Relaxed structures: Ge3Si7

Biaxial strain was applied to Ge3Si7 in the (001) plane. Positive strain is tensile. The atoms and the rest of the lattice relaxed, so that the only stress is the imposed one.

Ge3Si7 (Imm2), -1.6% biaxial strain in the (001) plane, relaxed in PBEsol:
{"group": "Imm2", "cell": {"a": 3.827, "b": 3.829, "c": 27.799}, "sites": [["Ge", "2a", 0, 0, 0.901], ["Ge", "2b", 0, 0.5, 0.348], ["Ge", "2b", 0, 0.5, 0.551], ["Si", "2a", 0, 0, 0.1018], ["Si", "2a", 0, 0, 0.2975], ["Si", "2a", 0, 0, 0.5002], ["Si", "2a", 0, 0, 0.6996], ["Si", "2b", 0, 0.5, 0.1506], ["Si", "2b", 0, 0.5, 0.7486], ["Si", "2b", 0, 0.5, 0.9516]]}

Ge3Si7 (Imm2), -0.8% biaxial strain in the (001) plane, relaxed in PBEsol:
{"group": "Imm2", "cell": {"a": 3.858, "b": 3.86, "c": 27.628}, "sites": [["Ge", "2a", 0, 0, 0.901], ["Ge", "2b", 0, 0.5, 0.348], ["Ge", "2b", 0, 0.5, 0.551], ["Si", "2a", 0, 0, 0.1019], ["Si", "2a", 0, 0, 0.2974], ["Si", "2a", 0, 0, 0.5002], ["Si", "2a", 0, 0, 0.6996], ["Si", "2b", 0, 0.5, 0.1506], ["Si", "2b", 0, 0.5, 0.7486], ["Si", "2b", 0, 0.5, 0.9516]]}

Ge3Si7 (Imm2), +0.8% biaxial strain in the (001) plane, relaxed in PBEsol:
{"group": "Imm2", "cell": {"a": 3.92, "b": 3.922, "c": 27.281}, "sites": [["Ge", "2a", 0, 0, 0.901], ["Ge", "2b", 0, 0.5, 0.3479], ["Ge", "2b", 0, 0.5, 0.5511], ["Si", "2a", 0, 0, 0.1019], ["Si", "2a", 0, 0, 0.2973], ["Si", "2a", 0, 0, 0.5002], ["Si", "2a", 0, 0, 0.6996], ["Si", "2b", 0, 0.5, 0.1506], ["Si", "2b", 0, 0.5, 0.7486], ["Si", "2b", 0, 0.5, 0.9517]]}

Ge3Si7 (Imm2), +1.6% biaxial strain in the (001) plane, relaxed in PBEsol:
{"group": "Imm2", "cell": {"a": 3.951, "b": 3.953, "c": 27.105}, "sites": [["Ge", "2a", 0, 0, 0.901], ["Ge", "2b", 0, 0.5, 0.3479], ["Ge", "2b", 0, 0.5, 0.5511], ["Si", "2a", 0, 0, 0.102], ["Si", "2a", 0, 0, 0.2973], ["Si", "2a", 0, 0, 0.5002], ["Si", "2a", 0, 0, 0.6996], ["Si", "2b", 0, 0.5, 0.1506], ["Si", "2b", 0, 0.5, 0.7486], ["Si", "2b", 0, 0.5, 0.9517]]}

Ge3Si7 (Imm2), +1.6% biaxial strain in the (001) plane, other dimensions held, relaxed in PBEsol:
{"group": "Imm2", "cell": {"a": 3.951, "b": 3.953, "c": 27.455}, "sites": [["Ge", "2a", 0, 0, 0.901], ["Ge", "2b", 0, 0.5, 0.3479], ["Ge", "2b", 0, 0.5, 0.5511], ["Si", "2a", 0, 0, 0.102], ["Si", "2a", 0, 0, 0.2973], ["Si", "2a", 0, 0, 0.5002], ["Si", "2a", 0, 0, 0.6996], ["Si", "2b", 0, 0.5, 0.1506], ["Si", "2b", 0, 0.5, 0.7486], ["Si", "2b", 0, 0.5, 0.9517]]}
